Relaxed structures: VO

In VO, one V atom in 16 was replaced by Mn, Mo or Sn. All runs used one cell of 32 atoms, in which the atoms and the lattice relaxed.

Mo substituting for V in VO (Fm-3m), 1 in 16, relaxed in PBEsol (VASP):
{"group": "Im-3m", "cell": {"a": 8.294}, "sites": [["Mo", "2a", 0, 0, 0], ["O", "8c", 0.25, 0.25, 0.25], ["O", "12d", 0, 0.25, 0.5], ["O", "12e", 0, 0, 0.2584], ["V", "6b", 0, 0, 0.5], ["V", "24h", 0, 0.2493, 0.2493]]}
